TiTa2Mo6 (P-31m)

The starting structure is a calculated one from the Alexandria database (agm005630914).

Method
We optimised the atoms and lattice with plane-wave r2SCAN in our DFT code, keeping the symmetry. We then ran the hybrid HSE06 (our DFT code) on the result. For comparison we relaxed it with PBEsol (our DFT code).

Computing times, on virtual CPUs of a shared AMD EPYC server
Method | k-points | One run
r2SCAN (our DFT code) | 5×5×12 | 70 s on 1 CPU
r2SCAN (VASP) | 5×5×12 | not given
PBEsol (our DFT code) | 5×5×12 | 43 s on 1 CPU
r2SCAN+SOC (our DFT code) | 5×5×12 | 84 s on 2 CPUs
HSE06 (our DFT code) | 5×5×11 | 64 s on 6 CPUs
HSE12s (our DFT code) | 5×5×11 | 52 s on 6 CPUs
One run is the wall time to compute the 9-atom cell from scratch, at fixed geometry with those k-points, plus any analysis of its bands, orbitals and charges, which differs between methods.

HSE06 tends to make a metal's bands too wide and its moments too large, so a GGA is often nearer to measurement. The density of states is a broadened average over interpolated bands, and can be 20% or more from the value at the Fermi level itself.

Structure
The crystal is trigonal (P-31m). Its primitive cell in JSON:
{"lattice_angstrom": [[7.7253, 0.0, 0.0], [-3.8627, 6.6903, 0.0], [0.0, 0.0, 2.8076]], "species": ["Ti", "Mo", "Mo", "Mo", "Mo", "Mo", "Mo", "Ta", "Ta"], "fractional": [[0.0, 0.0, 0.0], [0.3314, 0.0, 0.3457], [0.6686, 0.0, 0.6543], [0.0, 0.3314, 0.3457], [0.0, 0.6686, 0.6543], [0.6686, 0.6686, 0.3457], [0.3314, 0.3314, 0.6543], [0.3333, 0.6667, 0.0], [0.6667, 0.3333, 0.0]]}

Properties
Property | Method and value
Formation energy (eV/atom) | r2SCAN gives −0.116, PBEsol gives −0.117
Volume per atom (Å³) | r2SCAN gives 16.12, PBEsol gives 15.79
Bulk modulus (GPa) | PBEsol gives 243
Density of states at E_F (states/eV per atom) | r2SCAN gives 0.67, HSE06 gives 0.54, PBEsol gives 0.70
Shear modulus (GPa) | PBEsol gives 94
Debye temperature from elasticity (K) | PBEsol gives 381

It has no band gap in r2SCAN. It has none in HSE06 or HSE12s either.

Stability
At 0 K, PBEsol finds no imaginary vibration at the zone centre.